Hexagonal Co4InTl from first principles

This crystal was modelled from Ni4InGa (P-6m2; itself made from Ni2In by substitution) by replacing Ni by Co, then replacing Ga by Tl.

LDA: plane-wave DFT (VASP), gave the structure
PET-OMat-S: machine-learned potential, relaxed for itself
PBEsol: plane-wave DFT (GPAW), at the LDA geometry
PBE: all-electron DFT (FLEUR), at the LDA geometry

Computing times, on virtual CPUs of a shared server
Method | k-points | One run
LDA (VASP) | 10×10×8 | not given
PBEsol (GPAW) | 10×10×8 | 7.3 min on 2 CPUs
PBE (FLEUR) | 10×10×8 | not given
PET-OMat-S | n/a | under 1 s on 1 CPU
One run is the wall time to compute the 6-atom cell from scratch, at fixed geometry with those k-points, plus any analysis of its bands, orbitals and charges, which differs between methods.

A machine-learned potential finds that this structure, once disturbed, distorts and gains at least 72 meV per atom. The density of states is a broadened average over interpolated bands, and can be 20% or more from the value at the Fermi level itself. Bulk Co4InTl was computed with parallel spins. At its relaxed geometry under LDA, one antiparallel start ends within 15 meV per magnetic atom, so the true order is left open.

The crystal is hexagonal (P-6m2). Its primitive cell in fractional coordinates:
a, b, c = 4.277, 4.277, 5.031 Å; α, β, γ = 90°, 90°, 120°
Co 0 0 0.2568
Co 0 0 0.7432
Co 0.6667 0.3333 0.5
Co 0.3333 0.6667 0
Tl 0.6667 0.3333 0
In 0.3333 0.6667 0.5

At 0 K, PET-OMat-S finds it unstable, with imaginary vibration at the zone centre (down to 76i cm⁻¹). In LDA it is unstable against its elements.

Property | Method and value
Formation energy (eV/atom) | LDA gives 0.416, PET-OMat-S gives 0.461
Spin moment per atom (μB) | LDA gives 0.62, PBEsol gives 0.72, PBE gives 0.71
Volume per atom (Å³) | LDA gives 13.28, PET-OMat-S gives 14.49
Bulk modulus (GPa) | PET-OMat-S gives 126
Density of states at E_F (states/eV per atom) | LDA gives 1.82, PBEsol gives 1.79, PBE gives 1.76

It has no band gap in LDA, and the states at the Fermi level are mainly Co d.